Computed properties of Sc3Hf5P8 (R-3m)

The starting structure is a calculated one from the Alexandria database (agm005718203).

How was it computed?
The geometry is from r2SCAN (our DFT code, 500 eV cutoff) under symmetry constraints. Values from PBEsol (our DFT code), the machine-learned potential PET-OMat-S and the hybrid HSE06 (our DFT code) follow a separate relaxation.

Computing times, on virtual CPUs of a shared Intel Xeon server
Method | k-points | One run
r2SCAN (our DFT code) | 5×5×5 | 82 s on 2 CPUs
r2SCAN (VASP) | 5×5×5 | not given
PBEsol (our DFT code) | 5×5×5 | 63 s on 1 CPU
TPSS (VASP) | 5×5×5 | not given
MN15-L (VASP) | 5×5×5 | not given
HSE06 (our DFT code) | 5×5×5 | 69 s on 8 CPUs
HISS (our DFT code) | 5×5×5 | 85 s on 8 CPUs
PET-OMat-S | n/a | under 1 s on 1 CPU
One run is the wall time to compute the 16-atom cell from scratch, at fixed geometry with those k-points, plus any analysis of its bands, orbitals and charges, which differs between methods.

The formation energy's elemental references include orthorhombic P. HSE06 tends to make a metal's bands too wide and its moments too large, so a GGA is often nearer to measurement. The density of states is a broadened average over interpolated bands, and can be 20% or more from the value at the Fermi level itself.

Where are the atoms?
The crystal is trigonal (R-3m). Its primitive cell in POSCAR format:
Sc3Hf5P8
1.0
3.7107 2.1424 6.0749
-3.7107 2.1424 6.0749
0 -4.2848 6.0749
P Sc Hf
8 3 5
Direct
0.2508 0.2508 0.2508
0.7492 0.7492 0.7492
0.75 0.2514 0.75
0.25 0.7486 0.25
0.75 0.75 0.2514
0.25 0.25 0.7486
0.2514 0.75 0.75
0.7486 0.25 0.25
0 0 0.5
0.5 0 0
0 0.5 0
0 0 0
0.5 0.5 0.5
0.5 0.5 0
0 0.5 0.5
0.5 0 0.5

What does the calculation predict?
Formation energy (eV/atom): r2SCAN gives −1.533, PBEsol gives −1.437, PET-OMat-S gives −1.379, HSE06 gives −1.526
Bulk modulus (GPa): PBEsol gives 134, PET-OMat-S gives 124, HSE06 gives 134
Density of states within 0.4 eV of E_F (states/eV per atom): r2SCAN gives 0.34, PBEsol gives 0.34, HSE06 gives 0.29
Shear modulus (GPa): PBEsol gives 80, PET-OMat-S gives 74, HSE06 gives 85

What is known of its stability?
At 0 K, PBEsol finds no imaginary vibration at the zone centre.